Computed properties of HfCoAg (Cmcm)

This crystal was modelled from ZrCoAg (Cmcm) by replacing Zr by Hf.

How was it computed?
r2SCAN: meta-GGA DFT (VASP), gave the structure
PBEsol: plane-wave DFT (VASP), relaxed for itself
RPA@r2SCAN: random-phase approximation (VASP), at the r2SCAN geometry
MACE-MPA-0: machine-learned potential, relaxed for itself

Computing times, on virtual CPUs of a shared Intel Xeon server
Method | k-points | One run
r2SCAN (VASP) | 10×10×10 | 2.8 min on 6 CPUs
PBEsol (VASP) | 10×10×10 | 1.8 min on 2 CPUs
OFR2 (VASP) | 10×10×10 | 2 min on 4 CPUs
RPA@r2SCAN (VASP) | n/a | 3.7 h on 16 CPUs
MACE-MPA-0 | n/a | under 1 s on 1 CPU
One run is the wall time to compute the 6-atom cell from scratch, at fixed geometry with those k-points, plus any analysis of its bands, orbitals and charges, which differs between methods. The RPA's time for a cell covers about twenty starts of its program, on the primitive cell and several k-meshes, which count as one run.

The properties listed below are for a state with no moment on Co. The RPA's numerical error is about 5 meV per atom in a crystal with a clear gap and 15 in one without, or at times three times that, so it doesn't resolve smaller differences. Its formation energies count from magnetic elements whose own energies can be 0.1 to 0.2 eV per atom off. The density of states is a broadened average over interpolated bands, and can be 20% or more from the value at the Fermi level itself.

Where are the atoms?
The crystal is orthorhombic, Cmcm (No. 63), with a = 3.402 Å, b = 16.416 Å, c = 3.469 Å. Its sites are Co 4c (0, 0.5437, 1/4); Hf 4c (0, 0.0972, 3/4); Ag 4c (0, 0.7062, 1/4).

What is known of its stability?
At 0 K, MACE-MPA-0 finds no imaginary vibration in a supercell of 48 atoms.

What does the calculation predict?
Property | Method and value
Formation energy (eV/atom) | r2SCAN gives −0.134, PBEsol gives −0.249, RPA@r2SCAN gives −0.122, MACE-MPA-0 gives −0.229
Volume per atom (Å³) | r2SCAN gives 16.14, PBEsol gives 15.79, MACE-MPA-0 gives 16.68
Bulk modulus (GPa) | MACE-MPA-0 gives 133
Density of states at E_F (states/eV per atom) | r2SCAN gives 0.60, PBEsol gives 0.65

It has no band gap in r2SCAN.